Computed properties of Pb3SnTe3S (P4/mmm)

This crystal was modelled from Pb3SnSe4 (P4/mmm; itself made from PbSe by substitution) by replacing Se by S, then replacing 75% of the S by Te in an ordered pattern.

The geometry is from PBE (VASP, 450 eV cutoff) under symmetry constraints. Single-point runs followed with the hybrid PBEsol0 (PySCF). Values from the machine-learned potential MACE-MPA-0 follow a separate relaxation.

Computing times, on virtual CPUs of a shared server
Method | k-points | One run
PBE (VASP) | 7×7×2 | not given
PBEsol0 (PySCF) | 4×4×1 | 18 min on 1 CPU
MACE-MPA-0 | n/a | under 1 s on 1 CPU
One run is the wall time to compute the 8-atom cell from scratch, at fixed geometry with those k-points, plus any analysis of its bands, orbitals and charges, which differs between methods.

A machine-learned potential finds that this structure, once disturbed, distorts and gains at least 40 meV per atom. Spin-orbit coupling is left out of the properties listed below, though the crystal holds Pb and Te. The formation energy's elemental references include the S8 molecule.

Band gap (eV): PBE gives 0.12, PBEsol0 gives 1.08
Formation energy (eV/atom): PBE gives −0.351, MACE-MPA-0 gives −0.374
Volume per atom (Å³): PBE gives 33.13, MACE-MPA-0 gives 33.10
Bulk modulus (GPa): MACE-MPA-0 gives 39

The PBE gap is so narrow that the bands may be crossed or inverted.

At 0 K, MACE-MPA-0 finds it unstable, with imaginary vibration at the zone centre (down to 137i cm⁻¹).

The crystal is tetragonal (P4/mmm). Its primitive cell in extended XYZ format, in Å:
8
Lattice="3.2176 0 3.2176 3.2176 0 -3.2176 0 12.8005 0" pbc="T T T"
S 0 6.4 0
Te 3.218 3.262 0
Te 0 0 0
Te 3.218 9.539 0
Sn 3.218 6.4 0
Pb 0 9.392 0
Pb 0 3.409 0
Pb 3.218 0 0

Sn has 4 S at 3.22 and 2 Te at 3.14 Å.